Relaxed structures: Rb2NiCl5

In Rb2NiCl5, one Rb atom in 8 was replaced by K, Sr or Ba. All runs used one cell of 32 atoms, in which the atoms and the lattice relaxed.

Rb2NiCl5 (I4mm), spin-polarized, relaxed in r2SCANh:
{"group": "I4mm", "cell": {"a": 7.09, "c": 9.424}, "sites": [["Cl", "2a", 0, 0, 0.0197], ["Cl", "8c", 0.2188, 0.2188, 0.746], ["Ni", "2a", 0, 0, 0.7767], ["Rb", "4b", 0, 0.5, 0.4994]]}

K substituting for Rb in Rb2NiCl5 (I4mm), 1 in 8, spin-polarized, relaxed in r2SCAN:
{"group": "Fmm2", "cell": {"a": 14.159, "b": 14.198, "c": 18.641}, "sites": [["Cl", "8c", 0, 0.2475, 0.51], ["Cl", "8d", 0.2499, 0, 0.7618], ["Cl", "16e", 0.1092, 0.1392, 0.3704], ["Cl", "16e", 0.1098, 0.1414, 0.873], ["Cl", "16e", 0.1373, 0.1093, 0.1257], ["Cl", "16e", 0.1427, 0.1093, 0.6224], ["K", "4a", 0, 0, 0.2509], ["Ni", "8c", 0, 0.2488, 0.3871], ["Ni", "8d", 0.2476, 0, 0.1391], ["Rb", "4a", 0, 0, 0.4988], ["Rb", "4a", 0, 0, 0.7494], ["Rb", "4a", 0, 0, 0.9998], ["Rb", "8b", 0.25, 0.25, 0.2493], ["Rb", "8b", 0.25, 0.25, 0.4994]]}

K substituting for Rb in Rb2NiCl5 (I4mm), 1 in 8, spin-polarized, relaxed in PBEsol:
{"group": "Fmm2", "cell": {"a": 14.017, "b": 14.055, "c": 18.27}, "sites": [["Cl", "8c", 0, 0.2474, 0.5111], ["Cl", "8d", 0.2498, 0, 0.7629], ["Cl", "16e", 0.1093, 0.1392, 0.3704], ["Cl", "16e", 0.1098, 0.1414, 0.8731], ["Cl", "16e", 0.1375, 0.1093, 0.1256], ["Cl", "16e", 0.1425, 0.1092, 0.6224], ["K", "4a", 0, 0, 0.2505], ["Ni", "8c", 0, 0.2487, 0.3866], ["Ni", "8d", 0.2478, 0, 0.1386], ["Rb", "4a", 0, 0, 0.4985], ["Rb", "4a", 0, 0, 0.7492], ["Rb", "4a", 0, 0, 0.9996], ["Rb", "8b", 0.25, 0.25, 0.2491], ["Rb", "8b", 0.25, 0.25, 0.4992]]}

K substituting for Rb in Rb2NiCl5 (I4mm), 1 in 8, spin-polarized, relaxed in r2SCANh:
{"group": "Fmm2", "cell": {"a": 14.139, "b": 14.179, "c": 18.736}, "sites": [["Cl", "8c", 0, 0.2475, 0.5095], ["Cl", "8d", 0.2499, 0, 0.7613], ["Cl", "16e", 0.1092, 0.1393, 0.3705], ["Cl", "16e", 0.1097, 0.1414, 0.873], ["Cl", "16e", 0.1374, 0.1093, 0.1256], ["Cl", "16e", 0.1428, 0.1092, 0.6224], ["K", "4a", 0, 0, 0.2511], ["Ni", "8c", 0, 0.2488, 0.3873], ["Ni", "8d", 0.2476, 0, 0.1393], ["Rb", "4a", 0, 0, 0.499], ["Rb", "4a", 0, 0, 0.7495], ["Rb", "4a", 0, 0, 0.9999], ["Rb", "8b", 0.25, 0.25, 0.2494], ["Rb", "8b", 0.25, 0.25, 0.4996]]}

K substituting for Rb in Rb2NiCl5 (I4mm), 1 in 8, spin-polarized, relaxed in HSE06:
{"group": "Fmm2", "cell": {"a": 14.341, "b": 14.383, "c": 19.028}, "sites": [["Cl", "8c", 0, 0.2468, 0.5078], ["Cl", "8d", 0.2498, 0, 0.7597], ["Cl", "16e", 0.1075, 0.141, 0.3705], ["Cl", "16e", 0.108, 0.1432, 0.8734], ["Cl", "16e", 0.139, 0.1076, 0.1257], ["Cl", "16e", 0.1446, 0.1075, 0.6225], ["K", "4a", 0, 0, 0.252], ["Ni", "8c", 0, 0.2487, 0.3871], ["Ni", "8d", 0.2475, 0, 0.1392], ["Rb", "4a", 0, 0, 0.0007], ["Rb", "4a", 0, 0, 0.4997], ["Rb", "4a", 0, 0, 0.7503], ["Rb", "8b", 0.25, 0.25, 0.0003], ["Rb", "8b", 0.25, 0.25, 0.25]]}

Sr substituting for Rb in Rb2NiCl5 (I4mm), 1 in 8, spin-polarized, relaxed in r2SCAN:
{"group": "Fmm2", "cell": {"a": 14.131, "b": 14.309, "c": 18.403}, "sites": [["Cl", "8c", 0, 0.2394, 0.5048], ["Cl", "8d", 0.2496, 0, 0.7695], ["Cl", "16e", 0.1076, 0.1348, 0.36], ["Cl", "16e", 0.1099, 0.1456, 0.8704], ["Cl", "16e", 0.1207, 0.1105, 0.1401], ["Cl", "16e", 0.1513, 0.111, 0.621], ["Ni", "8c", 0, 0.2447, 0.381], ["Ni", "8d", 0.2389, 0, 0.1465], ["Rb", "4a", 0, 0, 0.5047], ["Rb", "4a", 0, 0, 0.7446], ["Rb", "4a", 0, 0, 0.9998], ["Rb", "8b", 0.25, 0.25, 0.246], ["Rb", "8b", 0.25, 0.25, 0.4996], ["Sr", "4a", 0, 0, 0.2486]]}

Sr substituting for Rb in Rb2NiCl5 (I4mm), 1 in 8, spin-polarized, relaxed in PBEsol:
{"group": "Fmm2", "cell": {"a": 13.927, "b": 14.134, "c": 18.115}, "sites": [["Cl", "8c", 0, 0.2385, 0.5056], ["Cl", "8d", 0.2492, 0, 0.2697], ["Cl", "16e", 0.1079, 0.1342, 0.3595], ["Cl", "16e", 0.1104, 0.1456, 0.8708], ["Cl", "16e", 0.1206, 0.1102, 0.1401], ["Cl", "16e", 0.1516, 0.1105, 0.6214], ["Ni", "8c", 0, 0.2443, 0.3803], ["Ni", "8d", 0.2382, 0, 0.146], ["Rb", "4a", 0, 0, 0.5037], ["Rb", "4a", 0, 0, 0.745], ["Rb", "4a", 0, 0, 0.9993], ["Rb", "8b", 0.25, 0.25, 0.246], ["Rb", "8b", 0.25, 0.25, 0.4992], ["Sr", "4a", 0, 0, 0.2493]]}

Sr substituting for Rb in Rb2NiCl5 (I4mm), 1 in 8, spin-polarized, relaxed in r2SCANh:
{"group": "Fmm2", "cell": {"a": 14.104, "b": 14.324, "c": 18.476}, "sites": [["Cl", "8c", 0, 0.2394, 0.5045], ["Cl", "8d", 0.2499, 0, 0.2695], ["Cl", "16e", 0.1075, 0.1353, 0.3601], ["Cl", "16e", 0.1098, 0.1458, 0.8703], ["Cl", "16e", 0.1196, 0.1106, 0.1402], ["Cl", "16e", 0.1516, 0.1113, 0.6208], ["Ni", "8c", 0, 0.2448, 0.3812], ["Ni", "8d", 0.2386, 0, 0.1469], ["Rb", "4a", 0, 0, 0.5052], ["Rb", "4a", 0, 0, 0.7441], ["Rb", "4a", 0, 0, 0.9998], ["Rb", "8b", 0.25, 0.25, 0.2457], ["Rb", "8b", 0.25, 0.25, 0.4998], ["Sr", "4a", 0, 0, 0.2488]]}

Sr substituting for Rb in Rb2NiCl5 (I4mm), 1 in 8, spin-polarized, relaxed in HSE06:
{"group": "Fmm2", "cell": {"a": 14.265, "b": 14.535, "c": 18.757}, "sites": [["Cl", "8c", 0, 0.235, 0.5021], ["Cl", "8d", 0.2491, 0, 0.7691], ["Cl", "16e", 0.1061, 0.1359, 0.358], ["Cl", "16e", 0.1084, 0.149, 0.8712], ["Cl", "16e", 0.1178, 0.1091, 0.1424], ["Cl", "16e", 0.1557, 0.1103, 0.62], ["Ni", "8c", 0, 0.2431, 0.3803], ["Ni", "8d", 0.2365, 0, 0.1481], ["Rb", "4a", 0, 0, 0.0008], ["Rb", "4a", 0, 0, 0.5079], ["Rb", "4a", 0, 0, 0.745], ["Rb", "8b", 0.25, 0.25, 0.2452], ["Rb", "8b", 0.25, 0.25, 0.5], ["Sr", "4a", 0, 0, 0.2488]]}

Ba substituting for Rb in Rb2NiCl5 (I4mm), 1 in 8, spin-polarized, relaxed in r2SCAN:
{"group": "Fmm2", "cell": {"a": 14.057, "b": 14.348, "c": 18.661}, "sites": [["Ba", "4a", 0, 0, 0.2487], ["Cl", "8c", 0, 0.243, 0.505], ["Cl", "8d", 0.2422, 0, 0.2662], ["Cl", "16e", 0.109, 0.1394, 0.3645], ["Cl", "16e", 0.1107, 0.1426, 0.8711], ["Cl", "16e", 0.1255, 0.1114, 0.1321], ["Cl", "16e", 0.1458, 0.111, 0.624], ["Ni", "8c", 0, 0.2487, 0.3831], ["Ni", "8d", 0.2422, 0, 0.144], ["Rb", "4a", 0, 0, 0.5059], ["Rb", "4a", 0, 0, 0.746], ["Rb", "4a", 0, 0, 0.9983], ["Rb", "8b", 0.25, 0.25, 0.0027], ["Rb", "8b", 0.25, 0.25, 0.2457]]}

Ba substituting for Rb in Rb2NiCl5 (I4mm), 1 in 8, spin-polarized, relaxed in PBEsol (doubtful):
{"group": "Fmm2", "cell": {"a": 13.788, "b": 14.062, "c": 18.374}, "sites": [["Ba", "4a", 0, 0, 0.2518], ["Cl", "8c", 0, 0.2424, 0.5097], ["Cl", "8d", 0.2394, 0, 0.2661], ["Cl", "16e", 0.1099, 0.1373, 0.3661], ["Cl", "16e", 0.1119, 0.142, 0.8724], ["Cl", "16e", 0.1277, 0.1099, 0.1299], ["Cl", "16e", 0.1475, 0.1088, 0.623], ["Ni", "8c", 0, 0.248, 0.3843], ["Ni", "8d", 0.2412, 0, 0.1397], ["Rb", "4a", 0, 0, 0.5025], ["Rb", "4a", 0, 0, 0.7495], ["Rb", "4a", 0, 0, 0.9954], ["Rb", "8b", 0.25, 0.25, 0.248], ["Rb", "8b", 0.25, 0.25, 0.4994]]}

Ba substituting for Rb in Rb2NiCl5 (I4mm), 1 in 8, spin-polarized, relaxed in r2SCANh:
{"group": "Fmm2", "cell": {"a": 14.019, "b": 14.368, "c": 18.733}, "sites": [["Ba", "4a", 0, 0, 0.2491], ["Cl", "8c", 0, 0.243, 0.5047], ["Cl", "8d", 0.2415, 0, 0.2662], ["Cl", "16e", 0.1091, 0.1401, 0.3644], ["Cl", "16e", 0.1107, 0.1427, 0.871], ["Cl", "16e", 0.1243, 0.1114, 0.1322], ["Cl", "16e", 0.146, 0.1113, 0.6237], ["Ni", "8c", 0, 0.249, 0.3833], ["Ni", "8d", 0.2418, 0, 0.1443], ["Rb", "4a", 0, 0, 0.5066], ["Rb", "4a", 0, 0, 0.7457], ["Rb", "4a", 0, 0, 0.9983], ["Rb", "8b", 0.25, 0.25, 0.0031], ["Rb", "8b", 0.25, 0.25, 0.2453]]}

Ba substituting for Rb in Rb2NiCl5 (I4mm), 1 in 8, spin-polarized, relaxed in HSE06:
{"group": "Fmm2", "cell": {"a": 14.168, "b": 14.616, "c": 18.982}, "sites": [["Ba", "4a", 0, 0, 0.2489], ["Cl", "8c", 0, 0.2388, 0.5026], ["Cl", "8d", 0.2385, 0, 0.2659], ["Cl", "16e", 0.1075, 0.142, 0.362], ["Cl", "16e", 0.1094, 0.145, 0.8721], ["Cl", "16e", 0.1224, 0.1097, 0.1331], ["Cl", "16e", 0.1496, 0.1099, 0.6241], ["Ni", "8c", 0, 0.2482, 0.3824], ["Ni", "8d", 0.2392, 0, 0.1452], ["Rb", "4a", 0, 0, 0.5096], ["Rb", "4a", 0, 0, 0.7466], ["Rb", "4a", 0, 0, 0.9987], ["Rb", "8b", 0.25, 0.25, 0.0041], ["Rb", "8b", 0.25, 0.25, 0.2449]]}
